Relaxed structures: V3Sn

In V3Sn, one Sn atom in 8 was replaced by Ti, Mo or Pt. All runs used one cell of 32 atoms, in which the atoms and the lattice relaxed.

Ti substituting for Sn in V3Sn (Pm-3n), 1 in 8, relaxed in r2SCAN:
{"group": "Im-3", "cell": {"a": 9.847}, "sites": [["Sn", "6b", 0, 0, 0.5], ["Sn", "8c", 0.25, 0.25, 0.25], ["Ti", "2a", 0, 0, 0], ["V", "24g", 0, 0.1229, 0.2446], ["V", "24g", 0, 0.3762, 0.2491]]}

Ti substituting for Sn in V3Sn (Pm-3n), 1 in 8, relaxed in PBEsol:
{"group": "Im-3", "cell": {"a": 9.775}, "sites": [["Sn", "6b", 0, 0, 0.5], ["Sn", "8c", 0.25, 0.25, 0.25], ["Ti", "2a", 0, 0, 0], ["V", "24g", 0, 0.1224, 0.2443], ["V", "24g", 0, 0.3771, 0.2491]]}

Ti substituting for Sn in V3Sn (Pm-3n), 1 in 8, relaxed in HSE06:
{"group": "Im-3", "cell": {"a": 9.796}, "sites": [["Sn", "6b", 0, 0, 0.5], ["Sn", "8c", 0.25, 0.25, 0.25], ["Ti", "2a", 0, 0, 0], ["V", "24g", 0, 0.1235, 0.2445], ["V", "24g", 0, 0.3755, 0.2492]]}

Mo substituting for Sn in V3Sn (Pm-3n), 1 in 8, relaxed in r2SCAN:
{"group": "Im-3", "cell": {"a": 9.838}, "sites": [["Mo", "2a", 0, 0, 0], ["Sn", "6b", 0, 0, 0.5], ["Sn", "8c", 0.25, 0.25, 0.25], ["V", "24g", 0, 0.1217, 0.2452], ["V", "24g", 0, 0.3755, 0.2483]]}

Mo substituting for Sn in V3Sn (Pm-3n), 1 in 8, relaxed in PBEsol:
{"group": "Im-3", "cell": {"a": 9.769}, "sites": [["Mo", "2a", 0, 0, 0], ["Sn", "6b", 0, 0, 0.5], ["Sn", "8c", 0.25, 0.25, 0.25], ["V", "24g", 0, 0.1215, 0.2447], ["V", "24g", 0, 0.3762, 0.2484]]}

Mo substituting for Sn in V3Sn (Pm-3n), 1 in 8, relaxed in HSE06:
{"group": "Im-3", "cell": {"a": 9.787}, "sites": [["Mo", "2a", 0, 0, 0], ["Sn", "6b", 0, 0, 0.5], ["Sn", "8c", 0.25, 0.25, 0.25], ["V", "24g", 0, 0.1215, 0.2457], ["V", "24g", 0, 0.3747, 0.248]]}

Pt substituting for Sn in V3Sn (Pm-3n), 1 in 8, relaxed in r2SCAN:
{"group": "Im-3", "cell": {"a": 9.829}, "sites": [["Pt", "2a", 0, 0, 0], ["Sn", "6b", 0, 0, 0.5], ["Sn", "8c", 0.25, 0.25, 0.25], ["V", "24g", 0, 0.1205, 0.2462], ["V", "24g", 0, 0.373, 0.2473]]}

Pt substituting for Sn in V3Sn (Pm-3n), 1 in 8, relaxed in PBEsol:
{"group": "Im-3", "cell": {"a": 9.761}, "sites": [["Pt", "2a", 0, 0, 0], ["Sn", "6b", 0, 0, 0.5], ["Sn", "8c", 0.25, 0.25, 0.25], ["V", "24g", 0, 0.1204, 0.2456], ["V", "24g", 0, 0.3733, 0.2477]]}

Pt substituting for Sn in V3Sn (Pm-3n), 1 in 8, relaxed in r2SCAN+SOC:
{"group": "Im-3", "cell": {"a": 9.828}, "sites": [["Pt", "2a", 0, 0, 0], ["Sn", "6b", 0, 0, 0.5], ["Sn", "8c", 0.25, 0.25, 0.25], ["V", "24g", 0, 0.1205, 0.2461], ["V", "24g", 0, 0.373, 0.2474]]}

Pt substituting for Sn in V3Sn (Pm-3n), 1 in 8, relaxed in HSE06:
{"group": "Im-3", "cell": {"a": 9.781}, "sites": [["Pt", "2a", 0, 0, 0], ["Sn", "6b", 0, 0, 0.5], ["Sn", "8c", 0.25, 0.25, 0.25], ["V", "24g", 0, 0.1205, 0.2469], ["V", "24g", 0, 0.3731, 0.2462]]}
